Relaxed structures: AgAu6In5

In AgAu6In5, every In atom was replaced by Mg, Al or Sn. Each began in the structure of AgAu6In5, and the atoms and the lattice relaxed within its symmetry.

AgAu6In5 (P3m1), unstable to distortion according to a learned potential, relaxed in PBEsol (VASP):
{"group": "P3m1", "cell": {"a": 3.161, "c": 27.696}, "sites": [["Ag", "1b", "1/3", "2/3", 0.867], ["Au", "1b", "1/3", "2/3", 0.0222], ["Au", "1b", "1/3", "2/3", 0.3945], ["Au", "1b", "1/3", "2/3", 0.7077], ["Au", "1c", "2/3", "1/3", 0.4729], ["Au", "1c", "2/3", "1/3", 0.6293], ["Au", "1c", "2/3", "1/3", 0.9441], ["In", "1b", "1/3", "2/3", 0.2084], ["In", "1b", "1/3", "2/3", 0.5511], ["In", "1c", "2/3", "1/3", 0.1028], ["In", "1c", "2/3", "1/3", 0.3136], ["In", "1c", "2/3", "1/3", 0.7864]]}

AgAu6Mg5 (P3m1), held on the lattice of AgAu6In5, relaxed in PBEsol (VASP):
{"group": "P3m1", "cell": {"a": 3.161, "c": 27.693}, "sites": [["Ag", "1b", "1/3", "2/3", 0.8671], ["Au", "1b", "1/3", "2/3", 0.0295], ["Au", "1b", "1/3", "2/3", 0.389], ["Au", "1b", "1/3", "2/3", 0.7084], ["Au", "1c", "2/3", "1/3", 0.4724], ["Au", "1c", "2/3", "1/3", 0.625], ["Au", "1c", "2/3", "1/3", 0.9479], ["Mg", "1b", "1/3", "2/3", 0.2091], ["Mg", "1b", "1/3", "2/3", 0.5488], ["Mg", "1c", "2/3", "1/3", 0.1047], ["Mg", "1c", "2/3", "1/3", 0.3136], ["Mg", "1c", "2/3", "1/3", 0.7844]]}
